Relaxed structures: FeRh2In

In FeRh2In, every In atom was replaced by Al, Zn or Ga. Each began in the structure of FeRh2In, and the atoms and the lattice relaxed within its symmetry.

FeRh2In (P4/mmm), spin-polarized, relaxed in PBEsol (VASP):
{"group": "P4/mmm", "cell": {"a": 3.089, "c": 6.125}, "sites": [["Fe", "1c", 0.5, 0.5, 0], ["In", "1d", 0.5, 0.5, 0.5], ["Rh", "2g", 0, 0, 0.2284]]}

FeRh2In (P4/mmm), spin-polarized, relaxed in r2SCAN+rVV10 (VASP):
{"group": "P4/mmm", "cell": {"a": 3.082, "c": 6.261}, "sites": [["Fe", "1c", 0.5, 0.5, 0], ["In", "1d", 0.5, 0.5, 0.5], ["Rh", "2g", 0, 0, 0.2275]]}

FeRh2Al (P4/mmm), spin-polarized, relaxed in r2SCAN+rVV10 (VASP):
{"group": "P4/mmm", "cell": {"a": 2.98, "c": 5.961}, "sites": [["Al", "1d", 0.5, 0.5, 0.5], ["Fe", "1c", 0.5, 0.5, 0], ["Rh", "2g", 0, 0, 0.2522]]}

FeRh2Zn (P4/mmm), spin-polarized, relaxed in r2SCAN+rVV10 (VASP):
{"group": "P4/mmm", "cell": {"a": 2.988, "c": 5.937}, "sites": [["Fe", "1c", 0.5, 0.5, 0], ["Rh", "2g", 0, 0, 0.2456], ["Zn", "1d", 0.5, 0.5, 0.5]]}

FeRh2Ga (P4/mmm), spin-polarized, relaxed in r2SCAN+rVV10 (VASP):
{"group": "P4/mmm", "cell": {"a": 3.005, "c": 5.912}, "sites": [["Fe", "1c", 0.5, 0.5, 0], ["Ga", "1d", 0.5, 0.5, 0.5], ["Rh", "2g", 0, 0, 0.2507]]}

FeRh2Al (P4/mmm), held on the lattice of FeRh2In, spin-polarized, relaxed in PBEsol (VASP):
{"group": "P4/mmm", "cell": {"a": 3.089, "c": 6.125}, "sites": [["Al", "1d", 0.5, 0.5, 0.5], ["Fe", "1c", 0.5, 0.5, 0], ["Rh", "2g", 0, 0, 0.2513]]}

FeRh2Al (P4/mmm), held on the lattice of FeRh2In, spin-polarized, relaxed in r2SCAN+rVV10 (VASP):
{"group": "P4/mmm", "cell": {"a": 3.082, "c": 6.261}, "sites": [["Al", "1d", 0.5, 0.5, 0.5], ["Fe", "1c", 0.5, 0.5, 0], ["Rh", "2g", 0, 0, 0.2521]]}
